La3RhAu (Cmcm)

The starting structure is a calculated one from the Alexandria database (agm005768876).

The geometry is from r2SCAN (our DFT code, 500 eV cutoff) under symmetry constraints. Single-point runs followed with the hybrid HSE06 (our DFT code). Values from PBEsol (our DFT code) and the machine-learned potential PET-MAD-S 1.6 follow a separate relaxation.

Computing times, on virtual CPUs of a shared AMD EPYC server
Method | k-points | One run
r2SCAN (our DFT code) | 8×8×3 | 2.4 min on 1 CPU
r2SCAN (VASP) | 8×8×3 | not given
PBEsol (our DFT code) | 8×8×3 | 71 s on 1 CPU
TM (VASP) | 8×8×3 | not given
r2SCAN+SOC (our DFT code) | 8×8×3 | 1.8 min on 4 CPUs
HSE06 (our DFT code) | 8×8×3 | 92 s on 12 CPUs
PET-MAD-S 1.6 | n/a | under 1 s on 1 CPU
One run is the wall time to compute the 10-atom cell from scratch, at fixed geometry with those k-points, plus any analysis of its bands, orbitals and charges, which differs between methods.

HSE06 tends to make a metal's bands too wide and its moments too large, so a GGA is often nearer to measurement. The density of states is a broadened average over interpolated bands, and can be 20% or more from the value at the Fermi level itself.

The crystal is orthorhombic (Cmcm). Its primitive cell in JSON:
{"lattice_angstrom": [[2.0664, -6.7937, 0.0], [2.0664, 6.7937, 0.0], [0.0, 0.0, 10.7117]], "species": ["Rh", "Rh", "La", "La", "La", "La", "La", "La", "Au", "Au"], "fractional": [[0.0, 0.0, 0.0], [0.0, 0.0, 0.5], [0.9209, 0.0791, 0.25], [0.0791, 0.9209, 0.75], [0.6367, 0.3633, 0.065], [0.3633, 0.6367, 0.935], [0.3633, 0.6367, 0.565], [0.6367, 0.3633, 0.435], [0.251, 0.749, 0.25], [0.749, 0.251, 0.75]]}

At 0 K, PBEsol finds it unstable against strain.

Property | r2SCAN | HSE06 | PBEsol | PET-MAD-S 1.6
Formation energy (eV/atom) | −0.713 | n/a | −0.593 | −0.750
Volume per atom (Å³) | 30.08 | n/a | 28.63 | 29.16
Bulk modulus (GPa) | n/a | n/a | n/a | 46
Density of states at E_F (states/eV per atom) | 0.85 | 0.70 | 0.92 | n/a
Highest phonon at Γ (cm⁻¹) | n/a | n/a | 140 | 133

It has no band gap in r2SCAN. It has none in HSE06 either.